YZrNO2 (I212121)

The starting structure is that of LaTiNO2 (I2_12_12_1), with Ti replaced by Zr and La replaced by Y.

How was it computed?
The geometry is from HSE06 (VASP, 520 eV cutoff) under symmetry constraints. Single-point runs followed with SCAN+rVV10 (VASP). Values from r2SCAN (VASP) and the machine-learned potential SevenNet-0 follow a separate relaxation.

Computing times, on virtual CPUs of a shared AMD EPYC server
Method | k-points | One run
HSE06 (VASP) | 3×3×3 | 6.2 min on 16 CPUs
r2SCAN (VASP) | 6×6×6 | 6.3 min on 2 CPUs
SCAN+rVV10 (VASP) | 6×6×6 | 4.1 min on 2 CPUs
mBJ (VASP) | 6×6×6 | 16 min on 2 CPUs
DD-PBE0 (VASP) | 3×3×3 | 6.1 min on 12 CPUs
SevenNet-0 | n/a | under 1 s on 1 CPU
One run is the wall time to compute the 10-atom cell from scratch, at fixed geometry with those k-points, plus any analysis of its bands, orbitals and charges, which differs between methods. One run of DD-PBE0 (VASP) leaves out the run for its permittivity. Semilocal runs correct the energies, forces and stresses of HSE06 (VASP) for a coarse k-mesh, and a single run's time leaves them out.

A machine-learned potential finds that this structure, once disturbed, distorts and gains at least 11 meV per atom. SCAN+rVV10 is the meta-GGA SCAN with nonlocal correlation for dispersion forces. SCAN+rVV10 typically makes a semiconductor's gap 0.8 eV too narrow. The HSE06 k-mesh is coarse, which can put its gap about 0.05 eV off.

What does the calculation predict?
Property | HSE06 | r2SCAN | SevenNet-0 | SCAN+rVV10
Band gap (eV) | 3.45 | 2.69 | n/a | 2.68
Formation energy (eV/atom) | −2.937 | −3.080 | −2.722 | n/a
Volume per atom (Å³) | 13.22 | 13.34 | 13.71 | n/a
Harmonic-mean electron mass (m_e) | 0.553 | 0.587 | n/a | 0.579
Harmonic-mean hole mass (m_e) | 0.99 | 1.05 | n/a | 1.04

In HSE06 the gap is indirect; the conduction edge is mainly Zr d and Y d.

What is known of its stability?
At 0 K, SevenNet-0 finds it unstable, with imaginary vibration at the zone centre (down to 51i cm⁻¹).

Where are the atoms?
The crystal is orthorhombic, I212121 (No. 24), with a = 5.636 Å, b = 5.778 Å, c = 8.116 Å. Its sites are N 4c (0, 1/4, 0.420); O 4a (0.610, 0, 1/4), 4c (0, 1/4, 0.074); Y 4a (0.211, 0, 1/4); Zr 4b (1/4, 0.516, 0). Y has 2 N at 2.33 and 3 O at 2.25 to 2.35 Å; Zr has 2 N at 2.06 and 4 O at 2.17 to 2.18 Å.